Crystal record: Co2WMoO8 (P2)

The starting structure is that of CoMoO4 (P2/c), with 1/2 of the Mo replaced by W in one ordered arrangement.

VASP relaxed the cell in PBE, with PBE PAW potentials (O, Co, Mo_sv, W_sv), a 520 eV cutoff, Gaussian smearing of 0.02 eV. That geometry also served for the hybrid HSE03 (VASP). A copy was also relaxed with the machine-learned potential PET-OMat-S.

Computing times, on virtual CPUs of a shared server
Method | k-points | One run
PBE (VASP) | 5×4×5 | 3 min on 4 CPUs
HSE03 (VASP) | 3×2×3 | 12 min on 6 CPUs
PET-OMat-S | n/a | under 1 s on 1 CPU
One run is the wall time to compute the 12-atom cell from scratch, at fixed geometry with those k-points, plus any analysis of its bands, orbitals and charges, which differs between methods.

Spin-orbit coupling is left out of the properties listed below, though the crystal holds W. The spins were started parallel, and another order may lie lower.

Property | Method and value
Band gap (eV) | PBE gives 0.02, HSE03 gives 2.25
Formation energy (eV/atom) | PBE gives −1.629
Spin moment per atom (μB) | PBE gives 0.50, HSE03 gives 0.50
Volume per atom (Å³) | PBE gives 10.97, PET-OMat-S gives 11.30
Bulk modulus (GPa) | PET-OMat-S gives 142

The PBE gap is so narrow that the bands may be crossed or inverted.

At 0 K, PET-OMat-S finds no imaginary vibration in a supercell of 48 atoms.

The crystal is monoclinic (P2). Its primitive cell in POSCAR format:
Co2WMoO8
1.0
4.649 0 0.0079
0 5.7169 0
-0.0568 0 4.954
O Co Mo W
8 2 1 1
Direct
0.7395 0.626 0.1518
0.2605 0.626 0.8482
0.2597 0.3765 0.3467
0.7403 0.3765 0.6533
0.7809 0.8894 0.6773
0.2191 0.8894 0.3227
0.2212 0.1112 0.8216
0.7788 0.1112 0.1784
0.5 0.3403 0
0.5 0.6592 0.5
0 0.8175 0
0 0.1769 0.5

Co has 6 O at 2.04 to 2.11 Å; Mo has 6 O at 1.80 to 2.16 Å; W has 6 O at 1.83 to 2.13 Å.